Relaxed structures: Ir3O8

In Ir3O8, every Ir atom was replaced by Ru or Hf. Each began in the structure of Ir3O8, and the atoms and the lattice relaxed within its symmetry.

Hf3O8 (Cmmm), relaxed in PBE (GPAW) (doubtful):
{"group": "Cmmm", "cell": {"a": 6.723, "b": 11.204, "c": 4.115}, "sites": [["Hf", "2a", 0, 0, 0], ["Hf", "4i", 0, 0.3088, 0], ["O", "2b", 0, 0.5, 0], ["O", "2d", 0, 0, 0.5], ["O", "4j", 0, 0.3015, 0.5], ["O", "8p", 0.1942, 0.1438, 0]]}
